Ir4PtAl5 (P4/mmm)

The starting structure is a calculated one from the Alexandria database (agm003639090).

Structure relaxed by r2SCAN in our DFT code. Relaxed separately: PBEsol (our DFT code) and the machine-learned potential PET-MAD-S 1.6.

Computing times, on virtual CPUs of a shared AMD EPYC server
Method | k-points | One run
r2SCAN (our DFT code) | 11×11×2 | 41 s on 1 CPU
r2SCAN (VASP) | 11×11×2 | not given
PBEsol (our DFT code) | 11×11×2 | 35 s on 1 CPU
rSCAN (VASP) | 11×11×2 | not given
HSE06 (our DFT code) | 10×10×2 | 49 s on 4 CPUs
HSEsol (our DFT code) | 10×10×2 | 50 s on 4 CPUs
PET-MAD-S 1.6 | n/a | under 1 s on 1 CPU
One run is the wall time to compute the 10-atom cell from scratch, at fixed geometry with those k-points, plus any analysis of its bands, orbitals and charges, which differs between methods.

The density of states is a broadened average over interpolated bands, and can be 20% or more from the value at the Fermi level itself.

The crystal is tetragonal (P4/mmm). Its primitive cell in JSON:
{"lattice_angstrom": [[2.9373, 0.0, 0.0], [0.0, 2.9373, 0.0], [0.0, 0.0, 15.8279]], "species": ["Al", "Al", "Al", "Al", "Al", "Ir", "Ir", "Ir", "Ir", "Pt"], "fractional": [[0.5, 0.5, 0.5], [0.5, 0.5, 0.1077], [0.5, 0.5, 0.8923], [0.5, 0.5, 0.3051], [0.5, 0.5, 0.6949], [0.0, 0.0, 0.2076], [0.0, 0.0, 0.7924], [0.0, 0.0, 0.4034], [0.0, 0.0, 0.5966], [0.0, 0.0, 0.0]]}

At 0 K, PBEsol finds an imaginary vibration in a supercell of 320 atoms, which may only come from too few k-points.

Property | Method and value
Formation energy (eV/atom) | r2SCAN gives −1.019, PBEsol gives −0.923, PET-MAD-S 1.6 gives −1.029
Volume per atom (Å³) | r2SCAN gives 13.66, PBEsol gives 13.60, PET-MAD-S 1.6 gives 13.67
Bulk modulus (GPa) | PBEsol gives 234, PET-MAD-S 1.6 gives 195
Density of states at E_F (states/eV per atom) | r2SCAN gives 0.18, PBEsol gives 0.20
Shear modulus (GPa) | PBEsol gives 97, PET-MAD-S 1.6 gives 85
Debye temperature from elasticity (K) | PBEsol gives 376, PET-MAD-S 1.6 gives 352

It has no band gap in r2SCAN. It has none in HSE06 or HSEsol either.